Relaxed structures: AgC4NH3I

In AgC4NH3I, one C atom in 16 (site 3 of 4) was replaced by Al, Si or Ga. All runs used one cell of 40 atoms, in which the atoms and the lattice relaxed.

Al substituting for C (site 3 of 4) in AgC4NH3I (P-1), 1 in 16, spin-polarized, relaxed in r2SCAN+D3(BJ):
40
Lattice="-3.2009 7.9889 -0.2458 -9.0093 0.1813 -0.1131 2.2233 3.2788 7.9604" pbc="T T T"
Ag -7.893 2.683 0.076
Ag -3.113 2.782 0.228
H -4.333 8.085 0.322
H -9.241 8.576 1.011
I -2.305 5.518 1.206
I -6.864 5.887 1.176
Al -5.213 8.061 1.63
C -9.752 8.835 1.932
N -3.084 1.566 2.064
N -7.445 1.815 2.106
H -4.714 3.583 2.318
H -9.304 3.686 2.266
H -8.688 7.381 3.113
C -9.43 8.168 3.127
C -3.562 1.995 3.215
C -8.094 2.191 3.247
C -0.049 3.031 3.324
C -4.464 3.108 3.26
C -4.749 7.677 3.475
H -4.056 6.925 3.847
C -10.051 8.537 4.287
C -6.418 9.385 4.261
C -5.034 3.509 4.433
C -5.42 8.356 4.437
C -2.001 9.384 4.365
C -0.663 3.402 4.49
H -1.411 4.185 4.51
H -5.74 4.329 4.475
H -0.804 7.88 5.345
N -7.016 9.814 5.395
H -5.225 8.14 5.491
N -2.629 9.766 5.51
C -4.702 2.817 5.607
C -0.32 2.746 5.687
I -7.687 6.055 6.227
H -5.182 3.067 6.549
H -0.806 3.027 6.616
I -3.185 5.878 6.592
Ag -2.271 8.537 7.445
Ag -6.818 8.611 7.367

Al substituting for C (site 3 of 4) in AgC4NH3I (P-1), 1 in 16, spin-polarized, relaxed in rVV10:
40
Lattice="-3.2234 8.0474 -0.2852 -9.0656 0.1847 -0.159 2.2763 3.2792 7.986" pbc="T T T"
Ag -7.965 2.697 -0.004
Ag -3.199 2.728 0.181
H -4.351 8.128 0.262
H -9.307 8.621 0.875
I -6.879 5.872 1.202
I -2.323 5.536 1.263
Al -5.211 8.134 1.591
C -9.808 8.881 1.809
N -7.484 1.814 2.036
N -3.09 1.572 2.058
H -9.351 3.705 2.231
H -4.756 3.591 2.312
H -8.725 7.415 2.981
C -9.471 8.209 3.006
C -3.576 2.008 3.218
C -8.123 2.192 3.196
C -0.025 3.039 3.335
C -4.494 3.119 3.26
C -4.756 7.749 3.446
H -4.06 6.988 3.814
C -10.079 8.579 4.182
C -6.443 9.462 4.233
C -1.977 9.431 4.321
C -5.066 3.526 4.439
C -5.436 8.432 4.411
C -0.626 3.41 4.518
H -1.376 4.201 4.55
H -5.786 4.344 4.477
H -0.761 7.913 5.287
N -7.047 9.896 5.376
H -5.238 8.213 5.47
N -2.597 9.813 5.485
C -4.724 2.843 5.626
C -0.27 2.746 5.716
I -7.728 6.101 6.146
I -3.179 5.894 6.483
H -5.209 3.093 6.571
H -0.747 3.026 6.657
Ag -2.204 8.588 7.434
Ag -6.81 8.716 7.38

Ga substituting for C (site 3 of 4) in AgC4NH3I (P-1), 1 in 16, spin-polarized, relaxed in r2SCAN+D3(BJ):
40
Lattice="-3.2128 8.0344 -0.2688 -9.0503 0.1709 -0.0884 2.2071 3.2811 7.888" pbc="T T T"
Ag -7.828 2.779 0.076
Ag -3.125 2.856 0.218
H -4.417 8.116 0.271
H -9.256 8.636 0.985
I -2.339 5.579 1.167
I -6.902 5.887 1.165
Ga -5.167 8.141 1.601
C -9.779 8.887 1.903
N -3.101 1.622 2.035
N -7.459 1.822 2.096
H -9.327 3.684 2.245
H -4.742 3.601 2.314
H -8.728 7.424 3.083
C -9.472 8.209 3.095
C -3.59 2.006 3.2
C -8.125 2.185 3.231
C -0.045 3.032 3.278
C -4.502 3.111 3.251
C -4.795 7.721 3.443
H -4.113 6.947 3.782
C -6.474 9.423 4.215
C -10.107 8.569 4.251
C -2.019 9.424 4.3
C -0.676 3.391 4.438
C -5.088 3.493 4.423
C -5.482 8.389 4.395
H -1.427 4.171 4.453
H -5.799 4.308 4.468
H -0.829 7.916 5.284
N -7.084 9.835 5.35
H -5.306 8.149 5.445
N -2.666 9.795 5.439
C -0.349 2.727 5.634
C -4.762 2.789 5.591
I -7.719 6.045 6.22
H -5.246 3.025 6.533
I -3.187 5.867 6.483
H -0.85 2.996 6.558
Ag -6.878 8.634 7.327
Ag -2.36 8.536 7.369

Ga substituting for C (site 3 of 4) in AgC4NH3I (P-1), 1 in 16, spin-polarized, relaxed in rVV10:
40
Lattice="-3.2276 8.0986 -0.303 -9.0861 0.1731 -0.1435 2.2628 3.2936 7.9351" pbc="T T T"
Ag -7.905 2.772 -0.004
Ag -3.201 2.805 0.172
H -4.42 8.178 0.198
H -9.307 8.676 0.857
I -2.344 5.6 1.23
I -6.905 5.865 1.192
Ga -5.141 8.218 1.563
C -9.817 8.932 1.787
N -3.097 1.639 2.033
N -7.488 1.814 2.027
H -9.362 3.699 2.211
H -4.775 3.617 2.315
H -8.739 7.465 2.962
C -9.488 8.257 2.985
C -3.591 2.028 3.207
C -8.139 2.186 3.182
C -0.024 3.041 3.3
C -4.518 3.132 3.258
C -4.78 7.8 3.426
H -4.098 7.016 3.763
C -10.107 8.623 4.157
C -6.474 9.514 4.195
C -1.988 9.483 4.276
C -5.098 3.522 4.439
C -5.476 8.477 4.376
C -0.637 3.407 4.479
H -1.388 4.197 4.505
H -5.821 4.338 4.482
H -0.775 7.966 5.247
N -7.086 9.933 5.341
H -5.298 8.235 5.433
N -2.622 9.859 5.434
C -4.758 2.828 5.618
C -0.293 2.74 5.677
I -7.741 6.104 6.135
I -3.172 5.903 6.402
H -0.782 3.012 6.614
H -5.243 3.068 6.567
Ag -6.842 8.748 7.347
Ag -2.275 8.61 7.381
